Relaxed structures: As4SeO

Hydrostatic pressure was applied to As4SeO. The atoms and the lattice relaxed at each pressure.

As4SeO (Pc), unstable to distortion according to a learned potential, relaxed in LDA (CP2K):
{"group": "Pc", "cell": {"a": 6.086, "b": 10.567, "c": 3.698, "beta": 107.54}, "sites": [["As", "2a", 0.0094, 0.1266, 0.5039], ["As", "2a", 0.3135, 0.1252, 0.1554], ["As", "2a", 0.6788, 0.3313, 0.8418], ["As", "2a", 0.9917, 0.3672, 0.4927], ["O", "2a", 0.6724, 0.1697, 0.8398], ["Se", "2a", 0.3341, 0.3629, 0.1663]]}

As4SeO (Pc), at 1 GPa, relaxed in rev-vdW-DF2 (VASP):
{"group": "Pc", "cell": {"a": 6.19, "b": 10.71, "c": 3.762, "beta": 107.5}, "sites": [["As", "2a", 0.0123, 0.1273, 0.5059], ["As", "2a", 0.3148, 0.1272, 0.1562], ["As", "2a", 0.6783, 0.3329, 0.8418], ["As", "2a", 0.9907, 0.3673, 0.4917], ["O", "2a", 0.6717, 0.1715, 0.8393], ["Se", "2a", 0.3322, 0.364, 0.1652]]}

As4SeO (Pc), at 1 GPa, relaxed in r2SCAN+D3(BJ) (VASP):
{"group": "Pc", "cell": {"a": 6.155, "b": 10.78, "c": 3.738, "beta": 107.21}, "sites": [["As", "2a", 0.0176, 0.1312, 0.5097], ["As", "2a", 0.3115, 0.1331, 0.1528], ["As", "2a", 0.681, 0.3318, 0.8447], ["As", "2a", 0.9854, 0.3644, 0.4877], ["O", "2a", 0.6729, 0.1745, 0.8399], ["Se", "2a", 0.3317, 0.3622, 0.1652]]}

As4SeO (Pc), at 1 GPa, relaxed in LDA (CP2K):
{"group": "Pc", "cell": {"a": 6.046, "b": 10.459, "c": 3.687, "beta": 107.68}, "sites": [["As", "2a", 0.0084, 0.1255, 0.5034], ["As", "2a", 0.3155, 0.1237, 0.157], ["As", "2a", 0.6784, 0.3321, 0.841], ["As", "2a", 0.992, 0.3683, 0.4935], ["O", "2a", 0.6705, 0.1686, 0.8378], ["Se", "2a", 0.3351, 0.3641, 0.1672]]}

As4SeO (Pc), at 2 GPa, relaxed in rev-vdW-DF2 (VASP):
{"group": "Pc", "cell": {"a": 6.143, "b": 10.597, "c": 3.75, "beta": 107.66}, "sites": [["As", "2a", 0.0108, 0.1261, 0.505], ["As", "2a", 0.3166, 0.1255, 0.1576], ["As", "2a", 0.6779, 0.3335, 0.8409], ["As", "2a", 0.991, 0.3683, 0.4926], ["O", "2a", 0.6703, 0.1702, 0.8379], ["Se", "2a", 0.3333, 0.365, 0.1661]]}

As4SeO (Pc), at 2 GPa, relaxed in r2SCAN+D3(BJ) (VASP):
{"group": "Pc", "cell": {"a": 6.112, "b": 10.659, "c": 3.724, "beta": 107.41}, "sites": [["As", "2a", 0.0164, 0.1297, 0.5087], ["As", "2a", 0.3131, 0.131, 0.1546], ["As", "2a", 0.6801, 0.3325, 0.8433], ["As", "2a", 0.9863, 0.3654, 0.489], ["O", "2a", 0.6715, 0.1733, 0.8385], ["Se", "2a", 0.3325, 0.3631, 0.1658]]}

As4SeO (Pc), at 2 GPa, relaxed in LDA (CP2K):
{"group": "Pc", "cell": {"a": 6.009, "b": 10.369, "c": 3.675, "beta": 107.76}, "sites": [["As", "2a", 0.0073, 0.1246, 0.503], ["As", "2a", 0.3172, 0.1224, 0.1582], ["As", "2a", 0.6781, 0.3326, 0.8405], ["As", "2a", 0.9923, 0.3691, 0.494], ["O", "2a", 0.6692, 0.1676, 0.8365], ["Se", "2a", 0.3359, 0.3649, 0.1678]]}

As4SeO (Pc), at 3 GPa, relaxed in rev-vdW-DF2 (VASP):
{"group": "Pc", "cell": {"a": 6.102, "b": 10.503, "c": 3.738, "beta": 107.77}, "sites": [["As", "2a", 0.0094, 0.1251, 0.5042], ["As", "2a", 0.3183, 0.124, 0.1587], ["As", "2a", 0.6776, 0.334, 0.8403], ["As", "2a", 0.9914, 0.3692, 0.4932], ["O", "2a", 0.6691, 0.169, 0.8368], ["Se", "2a", 0.3342, 0.3657, 0.1667]]}

As4SeO (Pc), at 3 GPa, relaxed in r2SCAN+D3(BJ) (VASP):
{"group": "Pc", "cell": {"a": 6.076, "b": 10.559, "c": 3.71, "beta": 107.54}, "sites": [["As", "2a", 0.0153, 0.1285, 0.508], ["As", "2a", 0.3145, 0.1293, 0.1558], ["As", "2a", 0.6795, 0.333, 0.8423], ["As", "2a", 0.987, 0.3662, 0.49], ["O", "2a", 0.6702, 0.1722, 0.8374], ["Se", "2a", 0.3334, 0.3639, 0.1664]]}

As4SeO (Pc), at 3 GPa, relaxed in LDA (CP2K):
{"group": "Pc", "cell": {"a": 5.976, "b": 10.293, "c": 3.663, "beta": 107.82}, "sites": [["As", "2a", 0.0063, 0.1237, 0.5026], ["As", "2a", 0.3189, 0.1212, 0.1594], ["As", "2a", 0.6776, 0.3332, 0.8401], ["As", "2a", 0.9927, 0.3699, 0.4944], ["O", "2a", 0.6679, 0.1668, 0.8353], ["Se", "2a", 0.3366, 0.3657, 0.1682]]}

As4SeO (Pc), at 4 GPa, relaxed in rev-vdW-DF2 (VASP):
{"group": "Pc", "cell": {"a": 6.064, "b": 10.422, "c": 3.726, "beta": 107.85}, "sites": [["As", "2a", 0.008, 0.1242, 0.5035], ["As", "2a", 0.3198, 0.1227, 0.1597], ["As", "2a", 0.6773, 0.3344, 0.8399], ["As", "2a", 0.9918, 0.3699, 0.4937], ["O", "2a", 0.6681, 0.168, 0.836], ["Se", "2a", 0.335, 0.3664, 0.1672]]}

As4SeO (Pc), at 4 GPa, relaxed in r2SCAN+D3(BJ) (VASP):
{"group": "Pc", "cell": {"a": 6.042, "b": 10.472, "c": 3.697, "beta": 107.64}, "sites": [["As", "2a", 0.0143, 0.1275, 0.5073], ["As", "2a", 0.3158, 0.1278, 0.1568], ["As", "2a", 0.679, 0.3336, 0.8416], ["As", "2a", 0.9876, 0.3669, 0.4908], ["O", "2a", 0.6693, 0.1712, 0.8367], ["Se", "2a", 0.334, 0.3646, 0.1669]]}

As4SeO (Pc), at 4 GPa, relaxed in LDA (CP2K):
{"group": "Pc", "cell": {"a": 5.945, "b": 10.226, "c": 3.652, "beta": 107.87}, "sites": [["As", "2a", 0.0051, 0.123, 0.502], ["As", "2a", 0.3204, 0.1201, 0.1602], ["As", "2a", 0.6774, 0.3339, 0.8397], ["As", "2a", 0.9929, 0.3705, 0.4948], ["O", "2a", 0.6672, 0.1661, 0.8348], ["Se", "2a", 0.3371, 0.3663, 0.1685]]}
